Relaxed structures: Mg2HgSeTe2

Biaxial strain was applied to Mg2HgSeTe2 in the (001) plane. Positive strain is tensile. Indices refer to the conventional cell of the ordered crystal (I-4m2). The atoms and the rest of the lattice relaxed, so that the only stress is the imposed one.

Mg2HgSeTe2 (I-4m2), +1.2% biaxial strain in the (001) plane, relaxed in PBEsol (VASP):
{"group": "I-4m2", "cell": {"a": 4.559, "c": 18.068}, "sites": [["Hg", "2a", 0, 0, 0], ["Mg", "4e", 0, 0, 0.3213], ["Se", "2c", 0, 0.5, 0.25], ["Te", "4f", 0, 0.5, 0.5912]]}

Mg2HgSeTe2 (I-4m2), +2.4% biaxial strain in the (001) plane, relaxed in PBEsol (VASP):
{"group": "I-4m2", "cell": {"a": 4.613, "c": 17.689}, "sites": [["Hg", "2a", 0, 0, 0], ["Mg", "4e", 0, 0, 0.3206], ["Se", "2c", 0, 0.5, 0.25], ["Te", "4f", 0, 0.5, 0.5918]]}

Mg2HgSeTe2 (I-4m2), +3.6% biaxial strain in the (001) plane, relaxed in PBEsol (VASP):
{"group": "I-4m2", "cell": {"a": 4.667, "c": 17.293}, "sites": [["Hg", "2a", 0, 0, 0], ["Mg", "4e", 0, 0, 0.3198], ["Se", "2c", 0, 0.5, 0.25], ["Te", "4f", 0, 0.5, 0.5924]]}

Mg2HgSeTe2 (I-4m2), +3.6% biaxial strain in the (001) plane, other dimensions held, relaxed in PBEsol (VASP):
{"group": "I-4m2", "cell": {"a": 4.667, "c": 18.424}, "sites": [["Hg", "2a", 0, 0, 0], ["Mg", "4e", 0, 0, 0.3221], ["Se", "2c", 0, 0.5, 0.25], ["Te", "4f", 0, 0.5, 0.5905]]}
